Relaxed structures: MoTa3O8

In MoTa3O8 at 6 GPa, every Mo atom was replaced by Ru or W. Each began in the structure of MoTa3O8, and the atoms and the lattice relaxed at 6 GPa within its symmetry.

MoTa3O8 (Cm), at 6 GPa, relaxed in r2SCAN:
{"group": "Cm", "cell": {"a": 12.823, "b": 3.88, "c": 6.681, "beta": 111.49}, "sites": [["Mo", "2a", 0.4083, 0, 0.3479], ["O", "2a", 0.0643, 0.5, 0.3276], ["O", "2a", 0.133, 0, 0.6656], ["O", "2a", 0.1423, 0.5, 0.9779], ["O", "2a", 0.2344, 0, 0.3497], ["O", "2a", 0.265, 0.5, 0.6589], ["O", "2a", 0.357, 0, 0.0198], ["O", "2a", 0.3667, 0.5, 0.3229], ["O", "2a", 0.4389, 0, 0.6797], ["Ta", "2a", 0.0873, 0.5, 0.6492], ["Ta", "2a", 0.1985, 0.5, 0.2653], ["Ta", "2a", 0.3043, 0, 0.7355]]}

RuTa3O8 (Cm), at 6 GPa, relaxed in r2SCAN:
{"group": "Cm", "cell": {"a": 12.281, "b": 3.991, "c": 6.561, "beta": 109.88}, "sites": [["O", "2a", 0.0626, 0.5, 0.3279], ["O", "2a", 0.1235, 0, 0.6645], ["O", "2a", 0.1482, 0.5, 0.9818], ["O", "2a", 0.2313, 0, 0.3451], ["O", "2a", 0.2687, 0.5, 0.6564], ["O", "2a", 0.3442, 0, 0.0194], ["O", "2a", 0.3905, 0.5, 0.3471], ["O", "2a", 0.4314, 0, 0.6623], ["Ru", "2a", 0.0964, 0.5, 0.6614], ["Ta", "2a", 0.208, 0.5, 0.2671], ["Ta", "2a", 0.2876, 0, 0.7254], ["Ta", "2a", 0.4076, 0, 0.3415]]}

RuTa3O8 (Cm), at 6 GPa, relaxed in LDA:
{"group": "Cm", "cell": {"a": 12.113, "b": 3.96, "c": 6.474, "beta": 109.94}, "sites": [["O", "2a", 0.0634, 0.5, 0.3298], ["O", "2a", 0.1198, 0, 0.6612], ["O", "2a", 0.1488, 0.5, 0.9796], ["O", "2a", 0.2304, 0, 0.3463], ["O", "2a", 0.2696, 0.5, 0.6533], ["O", "2a", 0.3419, 0, 0.0192], ["O", "2a", 0.3927, 0.5, 0.3486], ["O", "2a", 0.4342, 0, 0.6673], ["Ru", "2a", 0.0974, 0.5, 0.6628], ["Ta", "2a", 0.2096, 0.5, 0.269], ["Ta", "2a", 0.2857, 0, 0.7214], ["Ta", "2a", 0.4066, 0, 0.3415]]}

WTa3O8 (Cm), at 6 GPa, relaxed in r2SCAN:
{"group": "Cm", "cell": {"a": 12.883, "b": 3.873, "c": 6.686, "beta": 111.83}, "sites": [["O", "2a", 0.0606, 0.5, 0.3221], ["O", "2a", 0.1346, 0, 0.665], ["O", "2a", 0.1407, 0.5, 0.9791], ["O", "2a", 0.237, 0, 0.3502], ["O", "2a", 0.2648, 0.5, 0.6584], ["O", "2a", 0.359, 0, 0.0226], ["O", "2a", 0.367, 0.5, 0.3257], ["O", "2a", 0.4378, 0, 0.6756], ["Ta", "2a", 0.0885, 0.5, 0.6515], ["Ta", "2a", 0.1963, 0.5, 0.2673], ["Ta", "2a", 0.3047, 0, 0.7356], ["W", "2a", 0.4091, 0, 0.3469]]}

WTa3O8 (Cm), at 6 GPa, relaxed in LDA:
{"group": "Cm", "cell": {"a": 12.737, "b": 3.854, "c": 6.567, "beta": 111.53}, "sites": [["O", "2a", 0.0565, 0.5, 0.3162], ["O", "2a", 0.1332, 0, 0.6594], ["O", "2a", 0.145, 0.5, 0.9793], ["O", "2a", 0.2367, 0, 0.3521], ["O", "2a", 0.2649, 0.5, 0.6558], ["O", "2a", 0.3551, 0, 0.0235], ["O", "2a", 0.3686, 0.5, 0.3308], ["O", "2a", 0.4415, 0, 0.6806], ["Ta", "2a", 0.0909, 0.5, 0.6525], ["Ta", "2a", 0.1964, 0.5, 0.2721], ["Ta", "2a", 0.3045, 0, 0.7316], ["W", "2a", 0.4068, 0, 0.346]]}
